Relaxed structures: Ga2O3

In Ga2O3, a fraction x of the Ga atoms was replaced by Gd. Every composition used one cell of 10 atoms with 4 of these sites, and the atoms and the lattice relaxed.

Ga2O3 (R-3c), relaxed in r2SCANh:
{"group": "R-3c", "cell": {"a": 4.967, "c": 13.401}, "sites": [["Ga", "12c", 0, 0, 0.1447], ["O", "18e", 0, 0.3037, 0.75]]}

GdGa3O6 (R3), spin-polarized, relaxed in PBEsol:
{"group": "R3", "cell": {"a": 5.213, "c": 13.679}, "sites": [["Ga", "3a", 0, 0, 0.1507], ["Ga", "3a", 0, 0, 0.6421], ["Ga", "3a", 0, 0, 0.8525], ["Gd", "3a", 0, 0, 0.377], ["O", "9b", 0.0117, 0.3587, 0.91], ["O", "9b", 0.0239, 0.6037, 0.4159]]}

GdGa3O6 (R3), spin-polarized, relaxed in r2SCAN:
{"group": "R3", "cell": {"a": 5.21, "c": 13.671}, "sites": [["Ga", "3a", 0, 0, 0.1476], ["Ga", "3a", 0, 0, 0.3575], ["Ga", "3a", 0, 0, 0.8488], ["Gd", "3a", 0, 0, 0.6215], ["O", "9b", 0.0247, 0.3428, 0.424], ["O", "9b", 0.0893, 0.7328, 0.9175]]}

GdGa3O6 (R3), spin-polarized, relaxed in r2SCANh:
{"group": "R3", "cell": {"a": 5.195, "c": 13.632}, "sites": [["Ga", "3a", 0, 0, 0.1513], ["Ga", "3a", 0, 0, 0.6427], ["Ga", "3a", 0, 0, 0.8524], ["Gd", "3a", 0, 0, 0.3787], ["O", "9b", 0.009, 0.3579, 0.9092], ["O", "9b", 0.023, 0.5996, 0.4158]]}

GdGa3O6 (R3), spin-polarized, relaxed in HSE06:
{"group": "R3", "cell": {"a": 5.207, "c": 13.704}, "sites": [["Ga", "3a", 0, 0, 0.151], ["Ga", "3a", 0, 0, 0.6424], ["Ga", "3a", 0, 0, 0.8521], ["Gd", "3a", 0, 0, 0.3768], ["O", "9b", 0.0098, 0.3578, 0.9096], ["O", "9b", 0.0236, 0.6021, 0.4163]]}

GdGaO3 (R3c), spin-polarized, relaxed in r2SCAN:
{"group": "R3c", "cell": {"a": 5.452, "c": 13.046}, "sites": [["Ga", "6a", 0, 0, 0.3515], ["Gd", "6a", 0, 0, 0.1085], ["O", "18b", 0.0847, 0.3387, 0.43]]}

GdGaO3 (R3c), spin-polarized, relaxed in r2SCANh:
{"group": "R3c", "cell": {"a": 5.439, "c": 12.996}, "sites": [["Ga", "6a", 0, 0, 0.3512], ["Gd", "6a", 0, 0, 0.107], ["O", "18b", 0.0852, 0.3377, 0.4306]]}

GdGaO3 (R3c), spin-polarized, relaxed in HSE06:
{"group": "R3c", "cell": {"a": 5.444, "c": 13.183}, "sites": [["Ga", "6a", 0, 0, 0.3524], ["Gd", "6a", 0, 0, 0.1145], ["O", "18b", 0.0852, 0.3418, 0.4277]]}

Gd3GaO6 (R3), spin-polarized, relaxed in r2SCAN:
{"group": "R3", "cell": {"a": 5.677, "c": 14.544}, "sites": [["Ga", "3a", 0, 0, 0.1487], ["Gd", "3a", 0, 0, 0.3678], ["Gd", "3a", 0, 0, 0.6412], ["Gd", "3a", 0, 0, 0.865], ["O", "9b", 0.0209, 0.7352, 0.2424], ["O", "9b", 0.0526, 0.3347, 0.75]]}

Gd3GaO6 (R3), spin-polarized, relaxed in r2SCANh:
{"group": "R3", "cell": {"a": 5.669, "c": 14.522}, "sites": [["Ga", "3a", 0, 0, 0.1488], ["Gd", "3a", 0, 0, 0.3679], ["Gd", "3a", 0, 0, 0.6412], ["Gd", "3a", 0, 0, 0.865], ["O", "9b", 0.0213, 0.7357, 0.2423], ["O", "9b", 0.0532, 0.3352, 0.7501]]}

Gd3GaO6 (R3), spin-polarized, relaxed in HSE06:
{"group": "R3", "cell": {"a": 5.67, "c": 14.621}, "sites": [["Ga", "3a", 0, 0, 0.8512], ["Gd", "3a", 0, 0, 0.1364], ["Gd", "3a", 0, 0, 0.359], ["Gd", "3a", 0, 0, 0.6333], ["O", "9b", 0.0007, 0.3844, 0.5829], ["O", "9b", 0.0675, 0.6866, 0.4238]]}

Gd2O3 (R-3c), spin-polarized, relaxed in PBEsol:
{"group": "R-3c", "cell": {"a": 5.86, "c": 15.089}, "sites": [["Gd", "12c", 0, 0, 0.1403], ["O", "18e", 0, 0.2898, 0.25]]}

Gd2O3 (R-3c), spin-polarized, relaxed in r2SCAN:
{"group": "R-3c", "cell": {"a": 5.899, "c": 15.233}, "sites": [["Gd", "12c", 0, 0, 0.1405], ["O", "18e", 0, 0.2907, 0.25]]}

Gd2O3 (R-3c), spin-polarized, relaxed in r2SCANh:
{"group": "R-3c", "cell": {"a": 5.895, "c": 15.229}, "sites": [["Gd", "12c", 0, 0, 0.1406], ["O", "18e", 0, 0.2907, 0.25]]}

Gd2O3 (R-3c), spin-polarized, relaxed in HSE06:
{"group": "R-3c", "cell": {"a": 5.894, "c": 15.286}, "sites": [["Gd", "12c", 0, 0, 0.141], ["O", "18e", 0, 0.2911, 0.75]]}
